Computed properties of Rb3K2LiAs2 (R-3m)

Rb3K2LiAs2 was modelled from Rb3K2AgSb2 (R-3m) by replacing Ag by Li, then replacing Sb by As.

Our DFT code relaxed the cell in HSE06, with our DFT code's soft PAW datasets, plane waves to 420 eV, Gaussian smearing of 0.02 eV. A copy was also relaxed with r2SCAN (our DFT code) and the machine-learned potential PET-OMat-S+D3(BJ).

Computing times, on virtual CPUs of a shared AMD EPYC server
Method | k-points | One run
HSE06 (our DFT code) | 5×5×5 | 42 s on 4 CPUs
r2SCAN (our DFT code) | 5×5×5 | 45 s on 1 CPU
mBJ (VASP) | 5×5×5 | not given
TASK (VASP) | 5×5×5 | not given
DD-RSH-CAM (VASP) | 3×3×3 | not given
PET-OMat-S+D3(BJ) | n/a | under 1 s on 1 CPU
One run is the wall time to compute the 8-atom cell from scratch, at fixed geometry with those k-points, plus any analysis of its bands, orbitals and charges, which differs between methods. One run of DD-RSH-CAM (VASP) leaves out the run for its permittivity.

The crystal is trigonal (R-3m). Its primitive cell in extended XYZ format, in Å:
8
Lattice="5.8686 0 0 -2.9343 -5.0823 0 0 3.3882 -9.3003" pbc="T T T"
K 2.934 -1.694 -1.364
K 0 0 -7.936
Rb 0 0 0
Rb 2.934 -1.694 -5.637
Rb 0 0 -3.664
Li 2.934 1.694 -4.65
As 2.934 1.694 -7.108
As 0 -3.388 -2.192

At 0 K, PBEsol in our DFT code finds no imaginary vibration at the zone centre.

Property | Method and value
Band gap (eV) | HSE06 gives 1.10, r2SCAN gives 1.03
Formation energy (eV/atom) | HSE06 gives −0.404, r2SCAN gives −0.503, PET-OMat-S+D3(BJ) gives −0.389
Volume per atom (Å³) | HSE06 gives 34.67, r2SCAN gives 34.19, PET-OMat-S+D3(BJ) gives 33.08
Bulk modulus (GPa) | HSE06 gives 15, r2SCAN gives 15, PET-OMat-S+D3(BJ) gives 16
Harmonic-mean electron mass (m_e) | HSE06 gives 0.165, r2SCAN gives 0.180
Shear modulus (GPa) | HSE06 gives 7, r2SCAN gives 7, PET-OMat-S+D3(BJ) gives 9

In HSE06 the gap is indirect. TASK in the program VASP disagrees on the band gap, giving 2.55 eV. Local-orbital WC in the program SIESTA disagrees on the band gap, giving 0.46 eV.